BaAuO2 (P63/mmc)

The starting structure is a calculated one from the Alexandria database (agm002231663).

The geometry is from r2SCAN (our DFT code, 500 eV cutoff) under symmetry constraints. Single-point runs followed with the hybrid HSE06 (our DFT code). Values from PBEsol (our DFT code) and the machine-learned potential MACE-MPA-0 follow a separate relaxation.

Computing times, on virtual CPUs of a shared AMD EPYC server
Method | k-points | One run
r2SCAN (our DFT code) | 11×11×4 | 66 s on 1 CPU
r2SCAN (VASP) | 11×11×4 | not given
PBEsol (our DFT code) | 11×11×4 | 43 s on 1 CPU
r2SCAN+D3(BJ) (our DFT code) | 11×11×4 | 38 s on 1 CPU
mBEEF (VASP) | 11×11×4 | not given
mTASK (VASP) | 11×11×4 | not given
HSE06 (our DFT code) | 10×10×4 | 48 s on 8 CPUs
MACE-MPA-0 | n/a | under 1 s on 1 CPU
One run is the wall time to compute the 8-atom cell from scratch, at fixed geometry with those k-points, plus any analysis of its bands, orbitals and charges, which differs between methods.

HSE06 tends to make a metal's bands too wide and its moments too large, so a GGA is often nearer to measurement. The density of states is a broadened average over interpolated bands, and can be 20% or more from the value at the Fermi level itself. A review of the runs doubts the density of states and band gap, as a missing or small moment may come from starting with too little spin, or none.

Property | r2SCAN | HSE06 | PBEsol | MACE-MPA-0
Formation energy (eV/atom) | −1.482 | n/a | −1.399 | −1.515
Volume per atom (Å³) | 23.25 | n/a | 22.57 | 23.90
Bulk modulus (GPa) | n/a | n/a | 52 | 41
Density of states at E_F (states/eV per atom) | 1.61 | 1.43 | 1.49 | n/a
Shear modulus (GPa) | n/a | n/a | 11 | 13
Debye temperature from elasticity (K) | n/a | n/a | 151 | 165
Highest phonon at Γ (cm⁻¹) | n/a | n/a | 692 | 650

It has no band gap in r2SCAN, and the states at the Fermi level are mainly O p and Au d. It has none in HSE06 either.

At 0 K, PBEsol finds no imaginary vibration at the zone centre.

{"space_group": "P63/mmc (No. 194)", "abc_angstrom": [4.225, 4.225, 12.034], "angles": [90, 90, 120], "sites": [["O", "4f", 0.3333, 0.6667, 0.0912], ["Ba", "2a", 0, 0, 0], ["Au", "2c", 0.3333, 0.6667, 0.25]]}